Monoclinic WIrCuAl3 from first principles

This crystal was built from RuIrCuAl3 (P2/m; itself made from Al2Cu by substitution) by replacing Ru by W.

How was it computed?
The geometry is from PBEsol (our DFT code, 420 eV cutoff) under symmetry constraints. Values from the machine-learned potential SevenNet-0 follow a separate relaxation.

Computing times, on virtual CPUs of a shared Intel Xeon server
Method | k-points | One run
PBEsol (our DFT code) | 8×8×7 | 75 s on 1 CPU
r2SCAN (our DFT code) | 8×8×7 | 81 s on 1 CPU
HSE06 (our DFT code) | 7×7×6 | 72 s on 4 CPUs
SevenNet-0 | n/a | under 1 s on 1 CPU
One run is the wall time to compute the 6-atom cell from scratch, at fixed geometry with those k-points, plus any analysis of its bands, orbitals and charges, which differs between methods.

The plasma energy is the unscreened one, from the bands' slopes on the Fermi surface, which was sampled on a fine grid of its own, and not on the k-mesh. It is not the plasmon's energy, which is shifted by transitions between bands. Among metals that have been measured, Drude fits to optical data mostly come within 10% of such values for simple and noble metals. They are up to about 40% lower for transition metals and their compounds, and lower still for strongly correlated ones. The mean over directions is a root mean square. Spin-orbit coupling can matter with Ir and W: in tests on metals with 5d elements, it lowered the plasma energy by 5% typically and 17% at most. The product ρλ of resistivity and mean free path follows from the Fermi surface alone, which was sampled on a fine grid of its own, and not on the k-mesh. It assumes one mean free path λ for all electrons, and gives neither ρ nor λ by itself. The smaller it is, the less resistivity a thin film's or wire's surfaces add. As a guide to real films it is rough: among metals that have been measured, fits to resistivity against thickness match it for some, and are larger for most, at times tenfold. The mean over directions is a harmonic one. Spin-orbit coupling can matter with Ir and W: in tests on W and Pt, it raised ρλ by 10 to 25%.

What does the calculation predict?
Formation energy (eV/atom): PBEsol gives −0.034, SevenNet-0 gives −0.262
Volume per atom (Å³): PBEsol gives 16.99, SevenNet-0 gives 17.18
Drude plasma energy (mean over directions), in eV: PBEsol gives 4.06
Resistivity times mean free path, ρλ (mean over directions), in 10⁻¹⁶ Ω m²: PBEsol gives 14.2

It has no band gap in PBEsol. It has none in HSE06 either.

What is known of its stability?
At 0 K, PBEsol finds an imaginary vibration in a supercell of 72 atoms, which may only come from too few k-points, though PBEsol in the program VASP finds no imaginary vibration at the zone centre.

Where are the atoms?
The crystal is monoclinic (P2/m). Its primitive cell in POSCAR format:
WIrCuAl3
1.0
5.2366 0 -0.4423
0 4.2903 0
-2.2397 0 4.7275
Al Cu W Ir
3 1 1 1
Direct
0.1524 0.5 0.3288
0.5 0 0
0.8476 0.5 0.6712
0.5 0 0.5
0 0 0
0 0 0.5